Relaxed structures: HfB2

A uniaxial stress strained HfB2 along [0001]. Positive strain is tensile. The atoms and the rest of the lattice relaxed, so that the only stress is the imposed one.

HfB2 (P6/mmm), -0.8% uniaxial strain along [0001], relaxed in PBEsol (our DFT code):
{"group": "P6/mmm", "cell": {"a": 3.132, "c": 3.42}, "sites": [["B", "2d", "1/3", "2/3", 0.5], ["Hf", "1a", 0, 0, 0]]}

HfB2 (P6/mmm), -0.8% uniaxial strain along [0001], relaxed in PBE (GPAW):
{"group": "P6/mmm", "cell": {"a": 3.152, "c": 3.467}, "sites": [["B", "2d", "1/3", "2/3", 0.5], ["Hf", "1a", 0, 0, 0]]}

HfB2 (P6/mmm), -1.6% uniaxial strain along [0001], relaxed in PBEsol (our DFT code):
{"group": "P6/mmm", "cell": {"a": 3.137, "c": 3.393}, "sites": [["B", "2d", "1/3", "2/3", 0.5], ["Hf", "1a", 0, 0, 0]]}

HfB2 (P6/mmm), -1.6% uniaxial strain along [0001], relaxed in PBE (GPAW):
{"group": "P6/mmm", "cell": {"a": 3.157, "c": 3.439}, "sites": [["B", "2d", "1/3", "2/3", 0.5], ["Hf", "1a", 0, 0, 0]]}

HfB2 (P6/mmm), -2.4% uniaxial strain along [0001], relaxed in PBEsol (our DFT code):
{"group": "P6/mmm", "cell": {"a": 3.142, "c": 3.365}, "sites": [["B", "2d", "1/3", "2/3", 0.5], ["Hf", "1a", 0, 0, 0]]}

HfB2 (P6/mmm), -2.4% uniaxial strain along [0001], relaxed in PBE (GPAW):
{"group": "P6/mmm", "cell": {"a": 3.162, "c": 3.411}, "sites": [["B", "2d", "1/3", "2/3", 0.5], ["Hf", "1a", 0, 0, 0]]}

HfB2 (P6/mmm), -2.4% uniaxial strain along [0001], relaxed in r2SCAN (our DFT code):
{"group": "P6/mmm", "cell": {"a": 3.15, "c": 3.397}, "sites": [["B", "2d", "1/3", "2/3", 0.5], ["Hf", "1a", 0, 0, 0]]}

HfB2 (P6/mmm), -2.4% uniaxial strain along [0001], other dimensions held, relaxed in PBEsol (our DFT code):
{"group": "P6/mmm", "cell": {"a": 3.127, "c": 3.365}, "sites": [["B", "2d", "1/3", "2/3", 0.5], ["Hf", "1a", 0, 0, 0]]}

HfB2 (P6/mmm), -2.4% uniaxial strain along [0001], other dimensions held, relaxed in PBE (GPAW):
{"group": "P6/mmm", "cell": {"a": 3.147, "c": 3.411}, "sites": [["B", "2d", "1/3", "2/3", 0.5], ["Hf", "1a", 0, 0, 0]]}

HfB2 (P6/mmm), -2.4% uniaxial strain along [0001], other dimensions held, relaxed in r2SCAN (our DFT code):
{"group": "P6/mmm", "cell": {"a": 3.136, "c": 3.397}, "sites": [["B", "2d", "1/3", "2/3", 0.5], ["Hf", "1a", 0, 0, 0]]}
